Relaxed structures: NiPt3Pd2Au2

Biaxial strain was applied to NiPt3Pd2Au2 in the (010) plane. Positive strain is tensile. Indices refer to the conventional cell of the ordered crystal (Fmm2). The atoms and the rest of the lattice relaxed, so that the only stress is the imposed one.

NiPt3Pd2Au2 (Fmm2), +0.75% biaxial strain in the (010) plane, spin-polarized, relaxed in PBE (VASP):
{"group": "Fmm2", "cell": {"a": 5.577, "b": 9.33, "c": 9.71}, "sites": [["Au", "8c", 0, 0.2441, 0.5041], ["Ni", "4a", 0, 0, 0.6697], ["Pd", "8b", 0.25, 0.25, 0.2517], ["Pt", "4a", 0, 0, 0.1643], ["Pt", "8d", 0.2461, 0, 0.9106]]}

NiPt3Pd2Au2 (Fmm2), +1.5% biaxial strain in the (010) plane, spin-polarized, relaxed in PBE (VASP):
{"group": "Fmm2", "cell": {"a": 5.618, "b": 9.264, "c": 9.782}, "sites": [["Au", "8c", 0, 0.2439, 0.0039], ["Ni", "4a", 0, 0, 0.1709], ["Pd", "8b", 0.25, 0.25, 0.2511], ["Pt", "4a", 0, 0, 0.6646], ["Pt", "8d", 0.2456, 0, 0.4106]]}

NiPt3Pd2Au2 (Fmm2), +2.25% biaxial strain in the (010) plane, spin-polarized, relaxed in PBE (VASP):
{"group": "Fmm2", "cell": {"a": 5.66, "b": 9.194, "c": 9.855}, "sites": [["Au", "8c", 0, 0.2436, 0.0038], ["Ni", "4a", 0, 0, 0.1723], ["Pd", "8b", 0.25, 0.25, 0.2505], ["Pt", "4a", 0, 0, 0.665], ["Pt", "8d", 0.245, 0, 0.4104]]}

NiPt3Pd2Au2 (Fmm2), +2.25% biaxial strain in the (010) plane, other dimensions held, spin-polarized, relaxed in PBE (VASP):
{"group": "Fmm2", "cell": {"a": 5.66, "b": 9.395, "c": 9.855}, "sites": [["Au", "8c", 0, 0.2442, 0.0039], ["Ni", "4a", 0, 0, 0.1715], ["Pd", "8b", 0.25, 0.25, 0.2514], ["Pt", "4a", 0, 0, 0.6644], ["Pt", "8d", 0.2458, 0, 0.4101]]}
